Relaxed structures: WMo2

In WMo2, every W atom was replaced by Nb or Ta. Each began in the structure of WMo2, and the atoms and the lattice relaxed within its symmetry.

TaMo2 (Fmmm), held on the lattice of WMo2, relaxed in PBE (ABINIT):
{"group": "Fmmm", "cell": {"a": 3.169, "b": 4.481, "c": 13.46}, "sites": [["Mo", "8i", 0, 0, 0.3308], ["Ta", "4a", 0, 0, 0]]}
